Triclinic Ba3Sr3Cr5O15 from first principles

The starting structure is that of Sr6Rh5O15 (R32), with Rh replaced by Cr, and the Sr on one of its sites replaced by Ba.

VASP relaxed the atoms and the lattice in PBE+U, with PBE PAW potentials (O, Cr_pv, Sr_sv, Ba_sv_GW), a 520 eV cutoff, Gaussian smearing of 0.05 eV, U = 3.7 eV on Cr d and 3×3×3 k-points along the computed cell's own vectors. r2SCAN was run once at that geometry, with no U, from the same starting spins. Its potential for Cr has the 3p shell in the core. The spins are collinear and spin–orbit coupling is left out, so no moment has an orbital part. An atom's moment is the part within a sphere round it, so the atoms' moments needn't add up to the cell's. In a test, such moments on V to Ni lay typically 0.2 to 0.4 μB from measured ordered moments. In a test, a search of spin orders like the one below ended with antiparallel spins for three in four known antiferromagnets, and with parallel ones for seven in eight ferromagnets.

Computing times, on virtual CPUs of a shared Intel Xeon server
Method | k-points | Work | Runs | Total CPU time
PBE+U (VASP) | 3×3×3 | 1 cell of 26 atoms, relaxed | 24 | 21 h
r2SCAN (VASP) | 3×3×3 | 1 cell of 26 atoms, fixed geometry | 1 | 2.5 h
A total includes any relaxation, mostly from another method's geometry, and further runs for band edges, spin states, other properties or references, whose cells and meshes can differ.

The relaxed crystal lies within 0.1 Å of the higher symmetry C2. In a test of crystals so near a higher symmetry, about one in twenty had stopped over 1 meV per atom short of its minimum. The PBE+U formation energy is against the pure elements, each relaxed by the same method but with no U on Cr. It includes the fitted corrections of Wang et al. (2021) that the Materials Project uses: −0.687 eV for each O and −1.999 eV for each Cr. In a test on known compounds, such values lay typically 0.05 eV per atom from measured enthalpies, and over 0.18 in one case of ten. It doesn't show whether the crystal is stable against other compounds.

The crystal is triclinic (P1). Its 26-atom cell in POSCAR format:
Ba3Sr3Cr5O15
1.0
5.0396 2.8881 4.3546
-5.0383 2.9108 4.3379
0.0203 -5.8097 4.3535
O Cr Sr Ba
15 5 3 3
Direct
0.5663 0.3353 0.3008
0.2957 0.5635 0.3247
0.3369 0.3052 0.5719
0.6727 0.4353 0.7049
0.7006 0.6635 0.4338
0.4279 0.6952 0.6601
0.8463 0.1515 0.001
0.9985 0.8471 0.1526
0.1535 0.9993 0.8456
0.0509 0.2194 0.3515
0.3511 0.0512 0.2162
0.9618 0.6495 0.7864
0.6475 0.7797 0.9473
0.7837 0.949 0.6482
0.2123 0.3491 0.0373
0.9005 0.8983 0.8978
0.1012 0.1006 0.0986
0.7003 0.6917 0.7047
0.2936 0.3072 0.2997
0.4955 0.4992 0.5039
0.6881 0.9995 0.3113
0.0068 0.3106 0.7022
0.2965 0.6869 0.9904
0.8485 0.4994 0.1501
0.5025 0.1463 0.8553
0.1433 0.8517 0.4958

Spin moments in μB, in the same order of atoms:
PBE+U: −0.06 −0.07 −0.06 −0.07 −0.05 −0.06 −0.02 −0.02 −0.02 −0.07 −0.04 −0.01 −0.07 −0.04 −0.01 2.92 2.92 2.18 2.18 2.16 0.00 0.00 0.00 0.00 0.00 0.00
r2SCAN: −0.04 −0.05 −0.04 −0.05 −0.04 −0.04 0.00 0.00 0.00 −0.05 −0.04 0.02 −0.05 −0.03 0.02 2.77 2.77 2.16 2.16 2.17 0.00 0.00 0.00 0.00 0.00 0.00

Net spin moment of the 26-atom cell: PBE+U gives 12.00 μB, r2SCAN gives 12.00 μB
Formation energy: PBE+U gives −2.673 eV/atom
Volume: PBE+U gives 14.68 Å³ per atom

In PBE+U the state given has parallel spins, and a gap at the computed k-points. Its spins started with sizes of 4 μB on Cr. The crystal was first relaxed from a start with parallel spins, and two other patterns of signs were then tried at that geometry. The first state was taken further. The nearest other had antiparallel spins that don't cancel, with a net moment of 6.00 μB for this cell, and lay within 1 meV per atom of Cr of it, above or below. So small a difference leaves the true order open. While the symmetry was kept, the lowest of these states had partly filled d levels and no gap. So it was relaxed again with no symmetry, which lets the d orbitals fill otherwise. That lowered it by 21 meV per atom, and gave the structure and values here. The orders weren't compared again. Any distortions of under 0.02 Å were then averaged out. The crystal started in the space group R32 and ended in P1. That change may belong to this one state at 0 K, and need not be seen in a sample.